Relaxed structures: Cd4HgSe5

Biaxial strain was applied to Cd4HgSe5 in the (100) plane. Positive strain is tensile. Indices refer to the conventional cell of the ordered crystal (I-4m2). On the cubic axes of the simpler crystal in which Hg and Cd aren't told apart, (100) is of the type {110}. The atoms and the rest of the lattice relaxed, so that the only stress is the imposed one.

Cd4HgSe5 (I-4m2), relaxed in LDA (SIESTA):
{"group": "I-4m2", "cell": {"a": 4.303, "c": 30.223}, "sites": [["Cd", "4e", 0, 0, 0.1009], ["Cd", "4e", 0, 0, 0.2997], ["Hg", "2b", 0, 0, 0.5], ["Se", "2c", 0, 0.5, 0.25], ["Se", "4f", 0, 0.5, 0.0512], ["Se", "4f", 0, 0.5, 0.6506]]}

Cd4HgSe5 (I-4m2), +1% biaxial strain in the (100) plane, relaxed in r2SCAN (VASP):
{"group": "Imm2", "cell": {"a": 4.313, "b": 4.4, "c": 30.94}, "sites": [["Cd", "2b", 0, 0.5, 0.1009], ["Cd", "2b", 0, 0.5, 0.3002], ["Cd", "2b", 0, 0.5, 0.7006], ["Cd", "2b", 0, 0.5, 0.8999], ["Hg", "2b", 0, 0.5, 0.5005], ["Se", "2a", 0, 0, 0.1499], ["Se", "2a", 0, 0, 0.3492], ["Se", "2a", 0, 0, 0.5505], ["Se", "2a", 0, 0, 0.7496], ["Se", "2a", 0, 0, 0.9487]]}

Cd4HgSe5 (I-4m2), +1% biaxial strain in the (100) plane, relaxed in PBEsol (VASP):
{"group": "Imm2", "cell": {"a": 4.283, "b": 4.369, "c": 30.662}, "sites": [["Cd", "2a", 0, 0, 0.1009], ["Cd", "2a", 0, 0, 0.3002], ["Cd", "2a", 0, 0, 0.7006], ["Cd", "2a", 0, 0, 0.8999], ["Hg", "2a", 0, 0, 0.5005], ["Se", "2b", 0, 0.5, 0.1499], ["Se", "2b", 0, 0.5, 0.3492], ["Se", "2b", 0, 0.5, 0.5504], ["Se", "2b", 0, 0.5, 0.7496], ["Se", "2b", 0, 0.5, 0.9488]]}

Cd4HgSe5 (I-4m2), +1% biaxial strain in the (100) plane, relaxed in LDA (SIESTA):
{"group": "Imm2", "cell": {"a": 4.257, "b": 4.346, "c": 30.525}, "sites": [["Cd", "2b", 0, 0.5, 0.1014], ["Cd", "2b", 0, 0.5, 0.3001], ["Cd", "2b", 0, 0.5, 0.7007], ["Cd", "2b", 0, 0.5, 0.8995], ["Hg", "2b", 0, 0.5, 0.5005], ["Se", "2a", 0, 0, 0.1502], ["Se", "2a", 0, 0, 0.3489], ["Se", "2a", 0, 0, 0.5507], ["Se", "2a", 0, 0, 0.7495], ["Se", "2a", 0, 0, 0.9484]]}

Cd4HgSe5 (I-4m2), +2% biaxial strain in the (100) plane, relaxed in r2SCAN (VASP):
{"group": "Imm2", "cell": {"a": 4.272, "b": 4.444, "c": 31.246}, "sites": [["Cd", "2b", 0, 0.5, 0.1013], ["Cd", "2b", 0, 0.5, 0.3006], ["Cd", "2b", 0, 0.5, 0.701], ["Cd", "2b", 0, 0.5, 0.9002], ["Hg", "2b", 0, 0.5, 0.5009], ["Se", "2a", 0, 0, 0.1496], ["Se", "2a", 0, 0, 0.3488], ["Se", "2a", 0, 0, 0.5501], ["Se", "2a", 0, 0, 0.7492], ["Se", "2a", 0, 0, 0.9483]]}

Cd4HgSe5 (I-4m2), +2% biaxial strain in the (100) plane, relaxed in PBEsol (VASP):
{"group": "Imm2", "cell": {"a": 4.241, "b": 4.412, "c": 30.965}, "sites": [["Cd", "2a", 0, 0, 0.1013], ["Cd", "2a", 0, 0, 0.3006], ["Cd", "2a", 0, 0, 0.701], ["Cd", "2a", 0, 0, 0.9002], ["Hg", "2a", 0, 0, 0.5009], ["Se", "2b", 0, 0.5, 0.1496], ["Se", "2b", 0, 0.5, 0.3488], ["Se", "2b", 0, 0.5, 0.55], ["Se", "2b", 0, 0.5, 0.7492], ["Se", "2b", 0, 0.5, 0.9484]]}

Cd4HgSe5 (I-4m2), +2% biaxial strain in the (100) plane, relaxed in LDA (SIESTA):
{"group": "Imm2", "cell": {"a": 4.212, "b": 4.389, "c": 30.827}, "sites": [["Cd", "2a", 0, 0, 0.1018], ["Cd", "2a", 0, 0, 0.3005], ["Cd", "2a", 0, 0, 0.7012], ["Cd", "2a", 0, 0, 0.8999], ["Hg", "2a", 0, 0, 0.501], ["Se", "2b", 0, 0.5, 0.1498], ["Se", "2b", 0, 0.5, 0.3485], ["Se", "2b", 0, 0.5, 0.5503], ["Se", "2b", 0, 0.5, 0.7491], ["Se", "2b", 0, 0.5, 0.948]]}

Cd4HgSe5 (I-4m2), +3% biaxial strain in the (100) plane, relaxed in r2SCAN (VASP):
{"group": "Imm2", "cell": {"a": 4.234, "b": 4.487, "c": 31.553}, "sites": [["Cd", "2a", 0, 0, 0.1016], ["Cd", "2a", 0, 0, 0.3009], ["Cd", "2a", 0, 0, 0.7013], ["Cd", "2a", 0, 0, 0.9006], ["Hg", "2a", 0, 0, 0.5013], ["Se", "2b", 0, 0.5, 0.1492], ["Se", "2b", 0, 0.5, 0.3485], ["Se", "2b", 0, 0.5, 0.5498], ["Se", "2b", 0, 0.5, 0.7489], ["Se", "2b", 0, 0.5, 0.948]]}

Cd4HgSe5 (I-4m2), +3% biaxial strain in the (100) plane, relaxed in PBEsol (VASP):
{"group": "Imm2", "cell": {"a": 4.202, "b": 4.455, "c": 31.269}, "sites": [["Cd", "2a", 0, 0, 0.1017], ["Cd", "2a", 0, 0, 0.3009], ["Cd", "2a", 0, 0, 0.7013], ["Cd", "2a", 0, 0, 0.9006], ["Hg", "2a", 0, 0, 0.5013], ["Se", "2b", 0, 0.5, 0.1492], ["Se", "2b", 0, 0.5, 0.3485], ["Se", "2b", 0, 0.5, 0.5497], ["Se", "2b", 0, 0.5, 0.7488], ["Se", "2b", 0, 0.5, 0.948]]}

Cd4HgSe5 (I-4m2), +3% biaxial strain in the (100) plane, relaxed in LDA (SIESTA):
{"group": "Imm2", "cell": {"a": 4.169, "b": 4.432, "c": 31.13}, "sites": [["Cd", "2a", 0, 0, 0.1022], ["Cd", "2a", 0, 0, 0.3009], ["Cd", "2a", 0, 0, 0.7015], ["Cd", "2a", 0, 0, 0.9003], ["Hg", "2a", 0, 0, 0.5014], ["Se", "2b", 0, 0.5, 0.1494], ["Se", "2b", 0, 0.5, 0.3481], ["Se", "2b", 0, 0.5, 0.5499], ["Se", "2b", 0, 0.5, 0.7487], ["Se", "2b", 0, 0.5, 0.9476]]}

Cd4HgSe5 (I-4m2), +3% biaxial strain in the (100) plane, other dimensions held, relaxed in r2SCAN (VASP):
{"group": "Imm2", "cell": {"a": 4.357, "b": 4.487, "c": 31.553}, "sites": [["Cd", "2a", 0, 0, 0.1011], ["Cd", "2a", 0, 0, 0.3003], ["Cd", "2a", 0, 0, 0.7007], ["Cd", "2a", 0, 0, 0.9], ["Hg", "2a", 0, 0, 0.5006], ["Se", "2b", 0, 0.5, 0.1499], ["Se", "2b", 0, 0.5, 0.3491], ["Se", "2b", 0, 0.5, 0.5504], ["Se", "2b", 0, 0.5, 0.7495], ["Se", "2b", 0, 0.5, 0.9486]]}

Cd4HgSe5 (I-4m2), +3% biaxial strain in the (100) plane, other dimensions held, relaxed in PBEsol (VASP):
{"group": "Imm2", "cell": {"a": 4.326, "b": 4.455, "c": 31.269}, "sites": [["Cd", "2b", 0, 0.5, 0.1011], ["Cd", "2b", 0, 0.5, 0.3003], ["Cd", "2b", 0, 0.5, 0.7007], ["Cd", "2b", 0, 0.5, 0.9], ["Hg", "2b", 0, 0.5, 0.5006], ["Se", "2a", 0, 0, 0.1498], ["Se", "2a", 0, 0, 0.3491], ["Se", "2a", 0, 0, 0.5503], ["Se", "2a", 0, 0, 0.7495], ["Se", "2a", 0, 0, 0.9487]]}

Cd4HgSe5 (I-4m2), +3% biaxial strain in the (100) plane, other dimensions held, relaxed in LDA (SIESTA):
{"group": "Imm2", "cell": {"a": 4.303, "b": 4.432, "c": 31.13}, "sites": [["Cd", "2a", 0, 0, 0.1014], ["Cd", "2a", 0, 0, 0.3002], ["Cd", "2a", 0, 0, 0.7008], ["Cd", "2a", 0, 0, 0.8997], ["Hg", "2a", 0, 0, 0.5006], ["Se", "2b", 0, 0.5, 0.15], ["Se", "2b", 0, 0.5, 0.3488], ["Se", "2b", 0, 0.5, 0.5505], ["Se", "2b", 0, 0.5, 0.7494], ["Se", "2b", 0, 0.5, 0.9484]]}
